Relaxed structures: TiSTe

One point defect at a time was put into a sheet of strained TiSTe: Ti vacancy; Te-on-Ti antisite; Te vacancy. The perfect cell has 36 atoms. Its lattice was held, and the atoms relaxed.

A neutral Ti vacancy in a sheet of TiSTe, under +3% of biaxial strain in its plane, 36-atom cell, relaxed in PBEsol:
35
Lattice="0 -12.5619 0 10.8789 6.281 0 0 0 16.1346" pbc="T T F"
Te 0.024 -6.26 6.53
Te 3.603 -6.26 6.53
Te 7.283 -6.271 6.53
Te 10.725 -6.192 6.543
Te 1.813 -3.318 6.543
Te 9.072 -3.172 6.53
Te 7.223 0.01 6.53
Te 3.78 0.089 6.543
Te 5.433 3.109 6.53
Te 1.813 -9.426 6.553
Te 5.436 -3.138 6.553
Te 9.07 3.143 6.553
Ti 1.813 -7.355 8.415
Ti 5.439 -7.328 8.397
Ti 7.229 -4.174 8.415
Ti 9.066 -1.047 8.397
Ti 7.276 2.107 8.415
Ti 0.051 -10.514 8.471
Ti 0.014 -4.12 8.471
Ti 3.613 -4.12 8.471
Ti 5.375 -1.069 8.471
Ti 3.575 2.048 8.471
Ti 9.131 5.212 8.471
S 1.813 -11.434 9.568
S 3.636 -8.354 9.555
S 7.23 -8.377 9.555
S 1.813 -5.263 9.574
S 5.452 -5.253 9.555
S 9.041 -5.22 9.574
S 3.697 -2.134 9.568
S 7.275 -2.096 9.555
S 10.869 -2.073 9.555
S 9.053 1.028 9.555
S 5.464 1.061 9.574
S 10.809 4.147 9.568

A neutral Te-on-Ti antisite in a sheet of TiSTe, under +3% of biaxial strain in its plane, 36-atom cell, relaxed in PBEsol:
36
Lattice="0 -12.5619 0 10.8789 6.281 0 0 0 16.1346" pbc="T T F"
Te 10.627 -6.136 6.503
Te 1.813 -3.431 6.503
Te 3.878 0.145 6.503
Te 1.813 -9.399 6.563
Te 5.464 -9.386 6.556
Te 3.645 -6.32 6.556
Te 7.209 -6.277 6.556
Te 5.459 -3.152 6.563
Te 9.041 -3.105 6.556
Te 7.296 0.004 6.556
Te 10.86 -0.039 6.556
Te 9.047 3.129 6.563
Te 1.813 -1.047 7.944
Ti 1.813 -7.29 8.417
Ti 5.439 -7.328 8.425
Ti 7.286 -4.206 8.417
Ti 9.066 -1.047 8.425
Ti 7.22 2.075 8.417
Ti 0.003 -10.363 8.453
Ti 3.623 -10.363 8.453
Ti 3.719 -4.237 8.453
Ti 5.529 -1.102 8.453
Ti 10.786 2.044 8.453
Ti 8.976 5.179 8.453
S 1.813 -11.325 9.588
S 0.003 -8.308 9.619
S 3.623 -8.308 9.619
S 5.499 -5.264 9.619
S 1.813 -5.222 9.574
S 9.076 -5.24 9.574
S 3.791 -2.189 9.588
S 7.308 -2.13 9.619
S 5.429 1.041 9.574
S 9.007 1.017 9.619
S 10.714 4.092 9.588
S 7.197 4.151 9.619

A neutral Te vacancy in a sheet of TiSTe, under +3% of biaxial strain in its plane, 36-atom cell, spin-polarized, relaxed in PBEsol:
35
Lattice="0 -12.5619 0 10.8789 6.281 0 0 0 16.1346" pbc="T T F"
Te 3.626 -6.281 6.5
Te 0 -6.202 6.53
Te 5.508 -3.18 6.53
Te 7.253 0 6.5
Te 5.371 3.101 6.53
Te 1.748 -9.428 6.577
Te 7.291 -6.334 6.577
Te 1.84 -3.081 6.577
Te 9.131 -3.147 6.577
Te 3.588 -0.053 6.577
Te 9.039 3.2 6.577
Ti 5.345 -7.368 8.375
Ti 1.826 -7.226 8.375
Ti 0 -4.18 8.404
Ti 3.708 -4.249 8.375
Ti 7.259 -4.191 8.404
Ti 5.534 -1.087 8.375
Ti 9.053 -0.945 8.375
Ti 7.171 2.032 8.375
Ti 3.62 2.09 8.404
Ti 0 -10.169 8.527
Ti 2.073 -1.197 8.527
Ti 8.806 5.084 8.527
S 9.161 -5.289 9.427
S 0 -1.984 9.427
S 1.718 0.992 9.427
S 3.578 -8.387 9.585
S 5.474 -5.269 9.585
S 1.826 -5.186 9.585
S 7.301 -2.106 9.585
S 5.405 1.012 9.585
S 9.053 1.095 9.585
S 0 -8.217 9.684
S 3.763 -2.173 9.684
S 7.116 4.108 9.684
